Relaxed structures: Ga2AlSb3

Biaxial strain was applied to Ga2AlSb3 in the (001) plane. Positive strain is tensile. The atoms and the rest of the lattice relaxed, so that the only stress is the imposed one.

Ga2AlSb3 (Imm2), +1.2% biaxial strain in the (001) plane, relaxed in PBE (VASP):
{"group": "Imm2", "cell": {"a": 4.458, "b": 13.355, "c": 6.144}, "sites": [["Al", "2b", 0, 0.5, 0.0004], ["Ga", "4d", 0, 0.1668, 0.0001], ["Sb", "2a", 0, 0, 0.7502], ["Sb", "4d", 0, 0.3331, 0.7496]]}

Ga2AlSb3 (Imm2), +2.4% biaxial strain in the (001) plane, relaxed in PBE (VASP):
{"group": "Imm2", "cell": {"a": 4.511, "b": 13.513, "c": 6.079}, "sites": [["Al", "2b", 0, 0.5, 0.9997], ["Ga", "4d", 0, 0.1668, 0.9998], ["Sb", "2a", 0, 0, 0.2501], ["Sb", "4d", 0, 0.333, 0.2503]]}

Ga2AlSb3 (Imm2), +3.6% biaxial strain in the (001) plane, relaxed in PBE (VASP):
{"group": "Imm2", "cell": {"a": 4.564, "b": 13.672, "c": 6.011}, "sites": [["Al", "2b", 0, 0.5, 0.0002], ["Ga", "4d", 0, 0.1667, 0.0003], ["Sb", "2a", 0, 0, 0.7495], ["Sb", "4d", 0, 0.333, 0.7499]]}

Ga2AlSb3 (Imm2), +3.6% biaxial strain in the (001) plane, other dimensions held, relaxed in PBE (VASP):
{"group": "Imm2", "cell": {"a": 4.564, "b": 13.672, "c": 6.21}, "sites": [["Al", "2b", 0, 0.5, 0.0004], ["Ga", "4d", 0, 0.1668, 0.0001], ["Sb", "2a", 0, 0, 0.7496], ["Sb", "4d", 0, 0.3332, 0.7499]]}
